Relaxed structures: Ba2CoZnO2S2

Biaxial strain was applied to Ba2CoZnO2S2 in the (0001) plane. Positive strain is tensile. The atoms and the rest of the lattice relaxed, so that the only stress is the imposed one.

Ba2CoZnO2S2 (P3m1), spin-polarized, relaxed in r2SCAN (VASP):
{"group": "P3m1", "cell": {"a": 4.052, "c": 11.897}, "sites": [["Ba", "1b", "1/3", "2/3", 0.9953], ["Ba", "1c", "2/3", "1/3", 0.4882], ["Co", "1a", 0, 0, 0.2263], ["O", "1a", 0, 0, 0.0713], ["O", "1a", 0, 0, 0.5658], ["S", "1b", "1/3", "2/3", 0.2833], ["S", "1c", "2/3", "1/3", 0.7909], ["Zn", "1a", 0, 0, 0.7243]]}

Ba2CoZnO2S2 (P3m1), spin-polarized, relaxed in PBEsol (VASP):
{"group": "P3m1", "cell": {"a": 3.996, "c": 11.697}, "sites": [["Ba", "1b", "1/3", "2/3", 0.9965], ["Ba", "1c", "2/3", "1/3", 0.4844], ["Co", "1a", 0, 0, 0.2286], ["O", "1a", 0, 0, 0.0731], ["O", "1a", 0, 0, 0.5639], ["S", "1b", "1/3", "2/3", 0.2809], ["S", "1c", "2/3", "1/3", 0.7933], ["Zn", "1a", 0, 0, 0.7248]]}

Ba2CoZnO2S2 (P3m1), +1.2% biaxial strain in the (0001) plane, spin-polarized, relaxed in r2SCAN (VASP):
{"group": "P3m1", "cell": {"a": 4.1, "c": 11.763}, "sites": [["Ba", "1b", "1/3", "2/3", 0.9964], ["Ba", "1c", "2/3", "1/3", 0.489], ["Co", "1a", 0, 0, 0.2271], ["O", "1a", 0, 0, 0.0706], ["O", "1a", 0, 0, 0.5642], ["S", "1b", "1/3", "2/3", 0.2836], ["S", "1c", "2/3", "1/3", 0.7906], ["Zn", "1a", 0, 0, 0.7242]]}

Ba2CoZnO2S2 (P3m1), +1.2% biaxial strain in the (0001) plane, spin-polarized, relaxed in PBEsol (VASP):
{"group": "P3m1", "cell": {"a": 4.044, "c": 11.563}, "sites": [["Ba", "1b", "1/3", "2/3", 0.9973], ["Ba", "1c", "2/3", "1/3", 0.4854], ["Co", "1a", 0, 0, 0.229], ["O", "1a", 0, 0, 0.0719], ["O", "1a", 0, 0, 0.5626], ["S", "1b", "1/3", "2/3", 0.2812], ["S", "1c", "2/3", "1/3", 0.7929], ["Zn", "1a", 0, 0, 0.7251]]}

Ba2CoZnO2S2 (P3m1), +2.4% biaxial strain in the (0001) plane, spin-polarized, relaxed in r2SCAN (VASP):
{"group": "P3m1", "cell": {"a": 4.149, "c": 11.639}, "sites": [["Ba", "1b", "1/3", "2/3", 0.997], ["Ba", "1c", "2/3", "1/3", 0.4899], ["Co", "1a", 0, 0, 0.2272], ["O", "1a", 0, 0, 0.0692], ["O", "1a", 0, 0, 0.5632], ["S", "1b", "1/3", "2/3", 0.2836], ["S", "1c", "2/3", "1/3", 0.7907], ["Zn", "1a", 0, 0, 0.7247]]}

Ba2CoZnO2S2 (P3m1), +2.4% biaxial strain in the (0001) plane, spin-polarized, relaxed in PBEsol (VASP):
{"group": "P3m1", "cell": {"a": 4.092, "c": 11.435}, "sites": [["Ba", "1b", "1/3", "2/3", 0.9981], ["Ba", "1c", "2/3", "1/3", 0.4864], ["Co", "1a", 0, 0, 0.2295], ["O", "1a", 0, 0, 0.0709], ["O", "1a", 0, 0, 0.5612], ["S", "1b", "1/3", "2/3", 0.2816], ["S", "1c", "2/3", "1/3", 0.7927], ["Zn", "1a", 0, 0, 0.7252]]}

Ba2CoZnO2S2 (P3m1), +3.6% biaxial strain in the (0001) plane, spin-polarized, relaxed in r2SCAN (VASP):
{"group": "P3m1", "cell": {"a": 4.198, "c": 11.517}, "sites": [["Ba", "1b", "1/3", "2/3", 0.9979], ["Ba", "1c", "2/3", "1/3", 0.4905], ["Co", "1a", 0, 0, 0.2279], ["O", "1a", 0, 0, 0.0686], ["O", "1a", 0, 0, 0.5615], ["S", "1b", "1/3", "2/3", 0.2842], ["S", "1c", "2/3", "1/3", 0.7906], ["Zn", "1a", 0, 0, 0.7244]]}

Ba2CoZnO2S2 (P3m1), +3.6% biaxial strain in the (0001) plane, spin-polarized, relaxed in PBEsol (VASP):
{"group": "P3m1", "cell": {"a": 4.14, "c": 11.31}, "sites": [["Ba", "1b", "1/3", "2/3", 0.9987], ["Ba", "1c", "2/3", "1/3", 0.4872], ["Co", "1a", 0, 0, 0.2299], ["O", "1a", 0, 0, 0.0699], ["O", "1a", 0, 0, 0.5597], ["S", "1b", "1/3", "2/3", 0.2822], ["S", "1c", "2/3", "1/3", 0.7925], ["Zn", "1a", 0, 0, 0.7253]]}

Ba2CoZnO2S2 (P3m1), +3.6% biaxial strain in the (0001) plane, other dimensions held, spin-polarized, relaxed in r2SCAN (VASP):
{"group": "P3m1", "cell": {"a": 4.198, "c": 11.896}, "sites": [["Ba", "1b", "1/3", "2/3", 0.9993], ["Ba", "1c", "2/3", "1/3", 0.4917], ["Co", "1a", 0, 0, 0.2259], ["O", "1a", 0, 0, 0.0706], ["O", "1a", 0, 0, 0.5635], ["S", "1b", "1/3", "2/3", 0.2832], ["S", "1c", "2/3", "1/3", 0.7893], ["Zn", "1a", 0, 0, 0.7221]]}

Ba2CoZnO2S2 (P3m1), +3.6% biaxial strain in the (0001) plane, other dimensions held, spin-polarized, relaxed in PBEsol (VASP):
{"group": "P3m1", "cell": {"a": 4.14, "c": 11.697}, "sites": [["Ba", "1b", "1/3", "2/3", 0.0002], ["Ba", "1c", "2/3", "1/3", 0.4885], ["Co", "1a", 0, 0, 0.2273], ["O", "1a", 0, 0, 0.0716], ["O", "1a", 0, 0, 0.5621], ["S", "1b", "1/3", "2/3", 0.2807], ["S", "1c", "2/3", "1/3", 0.7916], ["Zn", "1a", 0, 0, 0.7235]]}
